Computed properties of AgCuSn2 (Pmma)

AgCuSn2 was modelled from AuCuSn2 (Pmma; itself made from AuSn by substitution) by replacing Au by Ag.

Method
GPAW relaxed the cell in PBEsol, with GPAW's PBE PAW data sets, plane waves to 600 eV, Gaussian smearing of 0.1 eV. A copy was also relaxed with the machine-learned potential SevenNet-l3i5 and RPBE (VASP).

Computing times, on virtual CPUs of a shared server
Method | k-points | One run
PBEsol (GPAW) | 7×8×5 | 3.5 min on 8 CPUs
RPBE (VASP) | 7×8×5 | not given
LAK (VASP) | 7×8×5 | not given
SevenNet-l3i5 | n/a | under 1 s on 1 CPU
One run is the wall time to compute the 8-atom cell from scratch, at fixed geometry with those k-points, plus any analysis of its bands, orbitals and charges, which differs between methods.

The density of states is a broadened average over interpolated bands, and can be 20% or more from the value at the Fermi level itself.

Structure
data_AgCuSn2
_symmetry_space_group_name_H-M 'Pmma'
_symmetry_Int_Tables_number 51
_cell_length_a 5.303
_cell_length_b 4.17
_cell_length_c 7.384
_cell_angle_alpha 90
_cell_angle_beta 90
_cell_angle_gamma 90
loop_
_atom_site_label
_atom_site_fract_x
_atom_site_fract_y
_atom_site_fract_z
Cu1 0 0 0
Sn1 0.25 0.5 0.1503
Sn2 0.25 0 0.6898
Ag1 0 0.5 0.5

Properties
Method | Formation energy (eV/atom) | Volume per atom (Å³) | Bulk modulus (GPa) | Density of states at E_F (states/eV per atom)
PBEsol | −0.025 | 20.41 | n/a | 0.36
SevenNet-l3i5 | 0.021 | 21.63 | 63 | n/a
RPBE | 0.036 | 22.46 | n/a | 0.39

It has no band gap in PBEsol.

Stability
At 0 K, SevenNet-l3i5 finds no imaginary vibration in a supercell of 32 atoms.